Relaxed structures: InGa3As4

In InGa3As4, every As atom was replaced by N, P or Sb. Each began in the structure of InGa3As4, and the atoms and the lattice relaxed within its symmetry.

InGa3As4 (Amm2), relaxed in PBE (our DFT code):
{"group": "Amm2", "cell": {"a": 4.138, "b": 8.294, "c": 11.739}, "sites": [["As", "2b", 0.5, 0, 0.375], ["As", "2b", 0.5, 0, 0.8648], ["As", "4d", 0, 0.2406, 0.6296], ["Ga", "2a", 0, 0, 0.5003], ["Ga", "4e", 0.5, 0.25, 0.25], ["In", "2a", 0, 0, 0.0007]]}

InGa3As4 (Amm2), relaxed in PBE+D3 (CP2K):
{"group": "Amm2", "cell": {"a": 4.121, "b": 8.256, "c": 11.69}, "sites": [["As", "2b", 0.5, 0, 0.3751], ["As", "2b", 0.5, 0, 0.8649], ["As", "4d", 0, 0.241, 0.6295], ["Ga", "2a", 0, 0, 0.5003], ["Ga", "4e", 0.5, 0.2495, 0.25], ["In", "2a", 0, 0, 0.0007]]}

InGa3N4 (Amm2), relaxed in PBE (our DFT code):
{"group": "Amm2", "cell": {"a": 3.3, "b": 6.618, "c": 9.378}, "sites": [["Ga", "2a", 0, 0, 0.501], ["Ga", "4e", 0.5, 0.2481, 0.7498], ["In", "2a", 0, 0, 0.0007], ["N", "2b", 0.5, 0, 0.3747], ["N", "2b", 0.5, 0, 0.86], ["N", "4d", 0, 0.236, 0.632]]}

InGa3N4 (Amm2), relaxed in PBE+D3 (CP2K):
{"group": "Amm2", "cell": {"a": 3.294, "b": 6.609, "c": 9.371}, "sites": [["Ga", "2a", 0, 0, 0.5009], ["Ga", "4e", 0.5, 0.2488, 0.7498], ["In", "2a", 0, 0, 0.0008], ["N", "2b", 0.5, 0, 0.3748], ["N", "2b", 0.5, 0, 0.8595], ["N", "4d", 0, 0.2357, 0.6322]]}

InGa3P4 (Amm2), relaxed in PBE (our DFT code):
{"group": "Amm2", "cell": {"a": 3.971, "b": 7.954, "c": 11.261}, "sites": [["Ga", "2a", 0, 0, 0.5003], ["Ga", "4e", 0.5, 0.2498, 0.7499], ["In", "2a", 0, 0, 0.0006], ["P", "2b", 0.5, 0, 0.3749], ["P", "2b", 0.5, 0, 0.8643], ["P", "4d", 0, 0.24, 0.63]]}

InGa3P4 (Amm2), relaxed in PBE+D3 (CP2K):
{"group": "Amm2", "cell": {"a": 3.956, "b": 7.925, "c": 11.221}, "sites": [["Ga", "2a", 0, 0, 0.4999], ["Ga", "4e", 0.5, 0.2496, 0.75], ["In", "2a", 0, 0, 0.0011], ["P", "2b", 0.5, 0, 0.3746], ["P", "2b", 0.5, 0, 0.8645], ["P", "4d", 0, 0.2397, 0.63]]}

InGa3Sb4 (Amm2), relaxed in PBE (our DFT code):
{"group": "Amm2", "cell": {"a": 4.466, "b": 8.95, "c": 12.657}, "sites": [["Ga", "2a", 0, 0, 0.5002], ["Ga", "4e", 0.5, 0.2496, 0.25], ["In", "2a", 0, 0, 0.0006], ["Sb", "2b", 0.5, 0, 0.3751], ["Sb", "2b", 0.5, 0, 0.866], ["Sb", "4d", 0, 0.2417, 0.629]]}

InGa3Sb4 (Amm2), relaxed in PBE+D3 (CP2K):
{"group": "Amm2", "cell": {"a": 4.45, "b": 8.921, "c": 12.615}, "sites": [["Ga", "2a", 0, 0, 0.5002], ["Ga", "4e", 0.5, 0.2494, 0.2501], ["In", "2a", 0, 0, 0.0007], ["Sb", "2b", 0.5, 0, 0.3751], ["Sb", "2b", 0.5, 0, 0.8663], ["Sb", "4d", 0, 0.2421, 0.6288]]}

InGa3P4 (Amm2), held on the lattice of InGa3As4, relaxed in PBE (our DFT code):
{"group": "Amm2", "cell": {"a": 4.142, "b": 8.292, "c": 11.728}, "sites": [["Ga", "2a", 0, 0, 0.501], ["Ga", "4e", 0.5, 0.2481, 0.7498], ["In", "2a", 0, 0, 0], ["P", "2b", 0.5, 0, 0.375], ["P", "2b", 0.5, 0, 0.8653], ["P", "4d", 0, 0.2409, 0.6296]]}

InGa3P4 (Amm2), held on the lattice of InGa3As4, relaxed in PBE+D3 (CP2K):
{"group": "Amm2", "cell": {"a": 4.12, "b": 8.261, "c": 11.689}, "sites": [["Ga", "2a", 0, 0, 0.501], ["Ga", "4e", 0.5, 0.249, 0.7499], ["In", "2a", 0, 0, 0.9998], ["P", "2b", 0.5, 0, 0.3752], ["P", "2b", 0.5, 0, 0.8649], ["P", "4d", 0, 0.2412, 0.6296]]}
